Relaxed structures: SrInSn4

Films of SrInSn4 with (010) faces were cut to different thicknesses. Each has the bulk's composition, and bare surfaces. Indices refer to the conventional cell of the ordered crystal (Immm). The in-plane lattice was held at the bulk's, and all atoms relaxed.

The (010) surface of SrInSn4 (Immm), 7.0 Å film, relaxed in PBEsol:
12
Lattice="4.5991 0 0 0 10.4961 0 0 0 19.48" pbc="T T F"
Sn 2.3 1.612 6.554
Sn 2.3 8.884 6.554
In 0 0 7.639
Sr 2.3 5.248 8.102
Sn 2.3 1.711 9.496
Sn 2.3 8.786 9.496
Sn 0 3.537 9.984
Sn 0 6.959 9.984
Sr 0 0 11.378
In 2.3 5.248 11.841
Sn 0 3.636 12.926
Sn 0 6.86 12.926

The (010) surface of SrInSn4 (Immm), 10.5 Å film, relaxed in PBEsol:
18
Lattice="4.5991 0 0 0 10.4961 0 0 0 22.9893" pbc="T T F"
Sn 2.3 1.607 6.519
Sn 2.3 8.89 6.519
In 0 0 7.574
Sr 2.3 5.248 8.079
Sn 2.3 1.632 9.47
Sn 2.3 8.864 9.47
Sn 0 3.464 9.999
Sn 0 7.032 9.999
Sr 0 0 11.495
In 2.3 5.248 11.495
Sn 0 3.464 12.99
Sn 0 7.032 12.99
Sn 2.3 1.632 13.519
Sn 2.3 8.864 13.519
Sr 2.3 5.248 14.91
In 0 0 15.416
Sn 2.3 1.607 16.47
Sn 2.3 8.89 16.47

The (010) surface of SrInSn4 (Immm), 14.0 Å film, relaxed in PBEsol:
24
Lattice="4.5991 0 0 0 10.4961 0 0 0 26.4986" pbc="T T F"
Sn 2.3 1.592 6.458
Sn 2.3 8.904 6.458
In 0 0 7.57
Sr 2.3 5.248 8.146
Sn 2.3 1.626 9.417
Sn 2.3 8.871 9.417
Sn 0 3.419 10.029
Sn 0 7.077 10.029
Sr 0 0 11.488
In 2.3 5.248 11.502
Sn 0 3.534 12.992
Sn 0 6.963 12.992
Sn 2.3 1.714 13.507
Sn 2.3 8.782 13.507
In 0 0 14.997
Sr 2.3 5.248 15.011
Sn 2.3 1.829 16.47
Sn 2.3 8.667 16.47
Sn 0 3.622 17.082
Sn 0 6.874 17.082
Sr 0 0 18.353
In 2.3 5.248 18.928
Sn 0 3.656 20.04
Sn 0 6.84 20.04
